Relaxed structures: Al2CS

The amount of As in Al2CS was varied, by putting it in place of one S atom in cells of 28 and 16 atoms. In each cell the atoms and the lattice relaxed.

As substituting for S in Al2CS (R3m), 14.3% As, relaxed in PBEsol (GPAW):
{"group": "R3", "cell": {"a": 9.12, "c": 18.162}, "sites": [["Al", "3a", 0, 0, 0.0903], ["Al", "3a", 0, 0, 0.5509], ["Al", "9b", 0.0444, 0.238, 0.2191], ["Al", "9b", 0.0474, 0.2375, 0.7562], ["Al", "9b", 0.1437, 0.7159, 0.0894], ["Al", "9b", 0.1439, 0.7145, 0.55], ["As", "3a", 0, 0, 0.9543], ["C", "3a", 0, 0, 0.4449], ["C", "9b", 0.0469, 0.2398, 0.1137], ["C", "9b", 0.1409, 0.7146, 0.4435], ["S", "9b", 0.0466, 0.2351, 0.6158], ["S", "9b", 0.1412, 0.71, 0.9489]]}

As substituting for S in Al2CS (R3m), 25% As, relaxed in PBEsol (GPAW):
{"group": "R3m", "cell": {"a": 6.912, "c": 18.256}, "sites": [["Al", "3a", 0, 0, 0.0187], ["Al", "3a", 0, 0, 0.48], ["Al", "9b", 0.0009, 0.5004, 0.0181], ["Al", "9b", 0.0034, 0.5017, 0.4793], ["As", "3a", 0, 0, 0.8844], ["C", "3a", 0, 0, 0.3742], ["C", "9b", 0.0018, 0.5009, 0.3736], ["S", "9b", 0.0015, 0.5007, 0.8766]]}
